Relaxed structures: Li2CdSnGe2

One point defect at a time was put into Li2CdSnGe2: Li vacancy (10-fold site); Cd vacancy; Ge-on-Sn antisite. The perfect cell has 24 atoms. Its lattice was held, and the atoms relaxed.

A neutral Li vacancy (10-fold site) in Li2CdSnGe2 (R3m), 24-atom cell, relaxed in PBEsol (VASP):
{"group": "R3m", "cell": {"a": 8.902, "c": 21.8}, "sites": [["Cd", "3a", 0, 0, 0.7581], ["Cd", "9b", 0.1683, 0.3365, 0.0883], ["Ge", "3a", 0, 0, 0.1228], ["Ge", "3a", 0, 0, 0.6315], ["Ge", "9b", 0.0023, 0.5012, 0.6267], ["Ge", "9b", 0.0043, 0.5022, 0.1237], ["Li", "3a", 0, 0, 0.0051], ["Li", "9b", 0.0006, 0.5003, 0.4917], ["Li", "9b", 0.0032, 0.5016, 0.0068], ["Sn", "3a", 0, 0, 0.2451], ["Sn", "9b", 0.0076, 0.5038, 0.2446]]}

A neutral Cd vacancy in Li2CdSnGe2 (R3m), 24-atom cell, relaxed in PBEsol (VASP):
{"group": "R3m", "cell": {"a": 8.902, "c": 21.8}, "sites": [["Cd", "9b", 0.1699, 0.3399, 0.0894], ["Ge", "3a", 0, 0, 0.1222], ["Ge", "3a", 0, 0, 0.6409], ["Ge", "9b", 0.0039, 0.5019, 0.6266], ["Ge", "9b", 0.1771, 0.3542, 0.4549], ["Li", "3a", 0, 0, 0.0048], ["Li", "3a", 0, 0, 0.4947], ["Li", "9b", 0.0105, 0.5053, 0.0049], ["Li", "9b", 0.1667, 0.3335, 0.8262], ["Sn", "3a", 0, 0, 0.2449], ["Sn", "9b", 0.0111, 0.5056, 0.2439]]}

A neutral Ge-on-Sn antisite in Li2CdSnGe2 (R3m), 24-atom cell, relaxed in PBEsol (VASP):
{"group": "R3m", "cell": {"a": 8.902, "c": 21.8}, "sites": [["Cd", "3a", 0, 0, 0.2553], ["Cd", "9b", 0.0001, 0.5001, 0.2541], ["Ge", "3a", 0, 0, 0.1275], ["Ge", "3a", 0, 0, 0.6266], ["Ge", "3a", 0, 0, 0.7433], ["Ge", "9b", 0.0004, 0.5002, 0.624], ["Ge", "9b", 0.1736, 0.3472, 0.4588], ["Li", "3a", 0, 0, 0.5065], ["Li", "3a", 0, 0, 0.9929], ["Li", "9b", 0.1673, 0.3346, 0.8401], ["Li", "9b", 0.1673, 0.3346, 0.3261], ["Sn", "9b", 0.1677, 0.3353, 0.0794]]}
